Relaxed structures: CaMnSO2

Hydrostatic pressure was applied to CaMnSO2. The atoms and the lattice relaxed at each pressure.

CaMnSO2 (P4/mmm), at 2 GPa, spin-polarized, relaxed in LDA (VASP):
{"group": "P4/mmm", "cell": {"a": 3.692, "c": 4.599}, "sites": [["Ca", "1a", 0, 0, 0], ["Mn", "1d", 0.5, 0.5, 0.5], ["O", "2e", 0, 0.5, 0.5], ["S", "1c", 0.5, 0.5, 0]]}

CaMnSO2 (P4/mmm), at 4 GPa, spin-polarized, relaxed in LDA (VASP):
{"group": "P4/mmm", "cell": {"a": 3.68, "c": 4.568}, "sites": [["Ca", "1a", 0, 0, 0], ["Mn", "1d", 0.5, 0.5, 0.5], ["O", "2e", 0, 0.5, 0.5], ["S", "1c", 0.5, 0.5, 0]]}

CaMnSO2 (P4/mmm), at 6 GPa, spin-polarized, relaxed in LDA (VASP):
{"group": "P4/mmm", "cell": {"a": 3.669, "c": 4.538}, "sites": [["Ca", "1a", 0, 0, 0], ["Mn", "1d", 0.5, 0.5, 0.5], ["O", "2e", 0, 0.5, 0.5], ["S", "1c", 0.5, 0.5, 0]]}
